Relaxed structures: TiCo2

In TiCo2, one Co atom in 16 was replaced by Ag or Pb. All runs used one cell of 24 atoms, in which the atoms and the lattice relaxed.

TiCo2 (Fd-3m), relaxed in SOGGA11 (VASP):
{"group": "Fd-3m", "origin": 2, "cell": {"a": 6.732}, "sites": [["Co", "16c", 0, 0, 0], ["Ti", "8b", 0.125, 0.125, 0.625]]}

TiCo2 (Fd-3m), relaxed in HSE12s (our DFT code):
{"group": "Fd-3m", "origin": 2, "cell": {"a": 6.556}, "sites": [["Co", "16c", 0, 0, 0], ["Ti", "8b", 0.125, 0.125, 0.625]]}

Ag substituting for Co in TiCo2 (Fd-3m), 1 in 16, relaxed in r2SCAN (our DFT code):
{"group": "R-3m", "cell": {"a": 9.369, "c": 11.573}, "sites": [["Ag", "3a", 0, 0, 0], ["Co", "9e", 0, 0.5, 0], ["Co", "18g", 0, 0.2508, 0.5], ["Co", "18h", 0.0835, 0.167, 0.1769], ["Ti", "6c", 0, 0, 0.3802], ["Ti", "18h", 0.0099, 0.505, 0.3752]]}

Ag substituting for Co in TiCo2 (Fd-3m), 1 in 16, relaxed in PBEsol (our DFT code):
{"group": "R-3m", "cell": {"a": 9.33, "c": 11.527}, "sites": [["Ag", "3a", 0, 0, 0], ["Co", "9e", 0, 0.5, 0], ["Co", "18g", 0, 0.2506, 0.5], ["Co", "18h", 0.0836, 0.1671, 0.1766], ["Ti", "6c", 0, 0, 0.3799], ["Ti", "18h", 0.0095, 0.5048, 0.3752]]}

Ag substituting for Co in TiCo2 (Fd-3m), 1 in 16, relaxed in SOGGA11 (VASP):
{"group": "R-3m", "cell": {"a": 9.585, "c": 11.825}, "sites": [["Ag", "3a", 0, 0, 0], ["Co", "9e", 0, 0.5, 0], ["Co", "18g", 0, 0.2507, 0.5], ["Co", "18h", 0.0836, 0.1673, 0.1765], ["Ti", "6c", 0, 0, 0.3795], ["Ti", "18h", 0.0089, 0.5044, 0.3752]]}

Ag substituting for Co in TiCo2 (Fd-3m), 1 in 16, relaxed in r2SCAN+rVV10 (our DFT code):
{"group": "R-3m", "cell": {"a": 9.344, "c": 11.54}, "sites": [["Ag", "3a", 0, 0, 0], ["Co", "9e", 0, 0.5, 0], ["Co", "18g", 0, 0.2507, 0.5], ["Co", "18h", 0.0835, 0.167, 0.1767], ["Ti", "6c", 0, 0, 0.3801], ["Ti", "18h", 0.0095, 0.5048, 0.3752]]}

Ag substituting for Co in TiCo2 (Fd-3m), 1 in 16, relaxed in HSE06 (our DFT code):
{"group": "R-3m", "cell": {"a": 9.313, "c": 11.593}, "sites": [["Ag", "3a", 0, 0, 0], ["Co", "9e", 0, 0.5, 0], ["Co", "18g", 0, 0.252, 0.5], ["Co", "18h", 0.0828, 0.1656, 0.1778], ["Ti", "6c", 0, 0, 0.3813], ["Ti", "18h", 0.0138, 0.5069, 0.3747]]}

Ag substituting for Co in TiCo2 (Fd-3m), 1 in 16, relaxed in HSE12s (our DFT code):
{"group": "R-3m", "cell": {"a": 9.418, "c": 11.493}, "sites": [["Ag", "3a", 0, 0, 0], ["Co", "9e", 0, 0.5, 0], ["Co", "18g", 0, 0.2526, 0.5], ["Co", "18h", 0.0805, 0.161, 0.1795], ["Ti", "6c", 0, 0, 0.3811], ["Ti", "18h", 0.0187, 0.5093, 0.3712]]}

Pb substituting for Co in TiCo2 (Fd-3m), 1 in 16, spin-polarized, relaxed in r2SCAN (our DFT code) (doubtful: the cells may be in different spin or electronic states, so their differences needn't come from the stated change):
{"group": "R-3m", "cell": {"a": 9.573, "c": 11.862}, "sites": [["Co", "9e", 0, 0.5, 0], ["Co", "18g", 0, 0.2501, 0.5], ["Co", "18h", 0.0858, 0.1716, 0.1779], ["Pb", "3a", 0, 0, 0], ["Ti", "6c", 0, 0, 0.3827], ["Ti", "18h", 0.0158, 0.5079, 0.3768]]}

Pb substituting for Co in TiCo2 (Fd-3m), 1 in 16, spin-polarized, relaxed in PBEsol (our DFT code):
{"group": "R-3m", "cell": {"a": 9.421, "c": 11.567}, "sites": [["Co", "9e", 0, 0.5, 0], ["Co", "18g", 0, 0.2498, 0.5], ["Co", "18h", 0.0851, 0.1701, 0.179], ["Pb", "3a", 0, 0, 0], ["Ti", "6c", 0, 0, 0.3809], ["Ti", "18h", 0.0165, 0.5082, 0.3754]]}

Pb substituting for Co in TiCo2 (Fd-3m), 1 in 16, spin-polarized, relaxed in r2SCAN+rVV10 (our DFT code) (doubtful: the cells may be in different spin or electronic states, so their differences needn't come from the stated change):
{"group": "R-3m", "cell": {"a": 9.539, "c": 11.821}, "sites": [["Co", "9e", 0, 0.5, 0], ["Co", "18g", 0, 0.2501, 0.5], ["Co", "18h", 0.0857, 0.1714, 0.1777], ["Pb", "3a", 0, 0, 0], ["Ti", "6c", 0, 0, 0.3825], ["Ti", "18h", 0.0155, 0.5077, 0.3768]]}

Pb substituting for Co in TiCo2 (Fd-3m), 1 in 16, spin-polarized, relaxed in HSE06 (our DFT code) (doubtful: the cells may be in different spin or electronic states, so their differences needn't come from the stated change):
{"group": "R-3m", "cell": {"a": 9.769, "c": 12.248}, "sites": [["Co", "9e", 0, 0.5, 0], ["Co", "18g", 0, 0.2485, 0.5], ["Co", "18h", 0.0871, 0.1741, 0.179], ["Pb", "3a", 0, 0, 0], ["Ti", "6c", 0, 0, 0.382], ["Ti", "18h", 0.0137, 0.5069, 0.3755]]}
